Relaxed structures: SnGe5N8

One point defect at a time was put into SnGe5N8: Ge-on-N antisite (next to 3 Ge and 1 Sn); Ge vacancy (6-fold site). The perfect cell has 28 atoms. Its lattice was held, and the atoms relaxed.

A neutral Ge-on-N antisite (next to 3 Ge and 1 Sn) in SnGe5N8 (F-43m), 28-atom cell, relaxed in PBE (GPAW):
28
Lattice="4.233 0 4.233 4.233 0 -4.233 0 8.4659 0" pbc="T T T"
N 3.227 7.542 -3.214
Ge 2.139 6.409 -2.094
N 3.067 1.192 -1.166
Ge 3.177 3.193 -1.056
N 5.473 7.37 -1.105
N 3.249 5.259 -0.984
N 1.019 7.542 -1.006
N 5.233 3.198 -0.946
Ge 5.325 5.393 -0.926
Sn 4.235 0.037 0.002
N 0.983 1.025 0.983
Ge 5.272 3.045 1.039
N 3.287 3.198 1
N 5.257 5.229 1.024
Ge 0.996 5.27 0.996
Ge 7.368 1.037 1.091
Ge 3.307 5.393 1.092
Ge 1.136 7.558 1.136
N 5.409 1.124 1.176
N 7.218 2.979 1.198
N 3.128 7.37 1.24
Ge 2.11 2.105 2.11
N 5.431 2.979 2.985
Ge 5.324 1.037 3.135
N 3.054 5.467 3.054
Ge 3.227 7.453 3.227
N 3.269 1.028 3.269
Sn 3.906 3.86 3.906

A neutral Ge vacancy (6-fold site) in SnGe5N8 (F-43m), 28-atom cell, spin-polarized, relaxed in PBE (GPAW):
27
Lattice="4.233 0 4.233 4.233 0 -4.233 0 8.4659 0" pbc="T T T"
Ge 3.198 1.022 -3.152
N 3.06 3.053 -3.048
N 3.058 1.169 -1.175
N 1.185 3.053 -1.173
Ge 3.169 3.171 -1.064
Ge 5.279 5.331 -1.089
N 5.455 7.264 -1.051
Ge 1.081 1.022 -1.035
N 5.219 3.249 -0.977
N 3.238 5.229 -0.995
Sn 4.242 0.02 0.009
N 7.317 7.494 0.948
N 0.965 1.166 0.965
N 3.256 3.249 0.986
N 5.213 5.183 0.98
Ge 3.144 5.331 1.046
Ge 5.3 3.168 1.067
N 5.413 1.202 1.18
N 1.208 5.277 1.208
N 3.182 7.264 1.222
Ge 2.136 2.142 2.136
Ge 6.318 6.334 2.085
N 3.05 5.403 3.05
N 5.181 7.494 3.084
Ge 3.181 7.391 3.181
N 3.26 0.985 3.26
Sn 4.216 4.224 4.216
